Orthorhombic RbTeSeO6 from first principles

RbTeSeO6 was modelled from CsTeSeO6 (Imma; itself made from CsTe2O6 by substitution) by replacing Cs by Rb.

How was it computed?
Structure relaxed by PBE in the program GPAW. Relaxed separately: the machine-learned potential SevenNet-l3i5.

Computing times, on virtual CPUs of a shared server
Method | k-points | One run
PBE (GPAW) | 6×6×6 | 5 min on 8 CPUs
r2SCAN (VASP) | 6×6×6 | not given
SevenNet-l3i5 | n/a | 1.2 s on 1 CPU
One run is the wall time to compute the 18-atom cell from scratch, at fixed geometry with those k-points, plus any analysis of its bands, orbitals and charges, which differs between methods.

A machine-learned potential finds that this structure, once disturbed, distorts and gains at least 5 meV per atom. The density of states is a broadened average over interpolated bands, and can be 20% or more from the value at the Fermi level itself.

Where are the atoms?
data_RbTeSeO6
_symmetry_space_group_name_H-M 'Imma'
_symmetry_Int_Tables_number 74
_cell_length_a 7.089
_cell_length_b 7.271
_cell_length_c 10.163
_cell_angle_alpha 90
_cell_angle_beta 90
_cell_angle_gamma 90
loop_
_atom_site_label
_atom_site_fract_x
_atom_site_fract_y
_atom_site_fract_z
O1 0.2021 0.5551 0.1236
O2 0 0.25 0.6856
O3 0 0.25 0.076
Se1 0.25 0.25 0.75
Te1 0 0 0
Rb1 0 0.25 0.3815

What does the calculation predict?
Formation energy (eV/atom): PBE gives −0.935, SevenNet-l3i5 gives −0.930
Volume per atom (Å³): PBE gives 14.55, SevenNet-l3i5 gives 14.59
Bulk modulus (GPa): SevenNet-l3i5 gives 102
Density of states within 0.4 eV of E_F (states/eV per atom): PBE gives 0.09

It has no band gap in PBE, and the states at the Fermi level are mainly O p.

What is known of its stability?
At 0 K, SevenNet-l3i5 finds no imaginary vibration at the zone centre.